Crystal record: MgZrSb (P4/nmm)

This crystal was built from MgHfSb (P4/nmm) by replacing Hf by Zr.

r2SCAN: meta-GGA DFT (our DFT code), gave the structure
HSE06: hybrid DFT (our DFT code), relaxed for itself

Computing times, on virtual CPUs of a shared AMD EPYC server
Method | k-points | One run
r2SCAN (our DFT code) | 9×9×5 | 36 s on 1 CPU
MS-B86bl (VASP) | 9×9×5 | not given
rSCAN (VASP) | 9×9×5 | not given
HSE06 (our DFT code) | 7×7×4 | 30 s on 4 CPUs
One run is the wall time to compute the 6-atom cell from scratch, at fixed geometry with those k-points, plus any analysis of its bands, orbitals and charges, which differs between methods.

The plasma energy is the unscreened one, from the bands' slopes on the Fermi surface, which was sampled on a fine grid of its own, and not on the k-mesh. It is not the plasmon's energy, which is shifted by transitions between bands. Among metals that have been measured, Drude fits to optical data mostly come within 10% of such values for simple and noble metals. They are up to about 40% lower for transition metals and their compounds, and lower still for strongly correlated ones. The mean over directions is a root mean square, and can be far from the value in any one direction: here the values in the basal plane and along c differ by a factor of up to 5.5. In so anisotropic a metal, the value for the direction that conducts least is rough, and can be off twofold or more. The resistivity is only the part that phonons cause in a perfect, ordered crystal, by the Boltzmann equation with harmonic phonons and no thermal expansion. In tests, half of 74 compounds measured 1.1 to 2 times r2SCAN's value, or 1.2 to 2.1 times PBEsol's, in part from their defects. A quarter measured more, carbides often several times as much, and a few about a third less than was computed. The mean over directions is the inverse of the mean conductivity, and is near a polycrystal's value. HSE06 tends to make a metal's bands too wide and its moments too large, so a GGA is often nearer to measurement.

Property | Method and value
Formation energy (eV/atom) | r2SCAN gives −0.643, HSE06 gives −0.654
Volume per atom (Å³) | r2SCAN gives 23.27, HSE06 gives 23.09
Resistivity from phonons at 300 K (mean over directions), in μΩ cm | r2SCAN gives 14.9
Drude plasma energy (mean over directions), in eV | r2SCAN gives 2.98

It has no band gap in r2SCAN, and the states at the Fermi level are mainly Zr d. It has none in HSE06 either.

At 0 K, r2SCAN finds no imaginary vibration in a supercell of 108 atoms.

The crystal is tetragonal, P4/nmm (No. 129, origin choice 1), with a = 4.339 Å, c = 7.417 Å. Its sites are Mg 2c (1/2, 0, 0.324); Sb 2c (0, 1/2, 0.288); Zr 2a (0, 0, 0).